Computed properties of LiBeIrCu (F-43m)

The starting structure is that of LiBePt2 (Fm-3m), with Pt replaced by equal parts of Ir and Cu in one ordered arrangement.

GPAW relaxed the cell in PBEsol, with GPAW's PBE PAW data sets, plane waves to 550 eV, Gaussian smearing of 0.1 eV. A copy was also relaxed with the machine-learned potential SevenNet-l3i5.

Computing times, on virtual CPUs of a shared server
Method | k-points | One run
PBEsol (GPAW) | 11×11×11 | 48 s on 2 CPUs
r2SCAN (VASP) | 11×11×11 | not given
SevenNet-l3i5 | n/a | under 1 s on 1 CPU
One run is the wall time to compute the 4-atom cell from scratch, at fixed geometry with those k-points, plus any analysis of its bands, orbitals and charges, which differs between methods.

The density of states is a broadened average over interpolated bands, and can be 20% or more from the value at the Fermi level itself. The orbitals' densities at the program's own Fermi level add up to more than the PBEsol density of states. Two such values in three are over 10% too low, and some by half. The Fermi velocity is from interpolated bands, which at times puts it 10 to 20% too low.

Cubic, F-43m (No. 216), with a = 5.547 Å
Li 4a (0, 0, 0)
Be 4b (0, 0, 1/2)
Cu 4c (1/4, 1/4, 1/4)
Ir 4d (1/4, 1/4, 3/4)

Property | Method and value
Formation energy (eV/atom) | PBEsol gives −0.141, SevenNet-l3i5 gives −0.189
Volume per atom (Å³) | PBEsol gives 10.66, SevenNet-l3i5 gives 11.01
Bulk modulus (GPa) | PBEsol gives 157, SevenNet-l3i5 gives 193
Density of states at E_F (states/eV per atom) | PBEsol gives 0.22
Shear modulus (GPa) | PBEsol gives 70, SevenNet-l3i5 gives 57
Debye temperature from elasticity (K) | PBEsol gives 390, SevenNet-l3i5 gives 356
Highest phonon at Γ (cm⁻¹) | PBEsol gives 551, SevenNet-l3i5 gives 568
Mean Fermi velocity (10⁵ m/s) | PBEsol gives 8.7

It has no band gap in PBEsol.

At 0 K, PBEsol finds no imaginary vibration at the zone centre.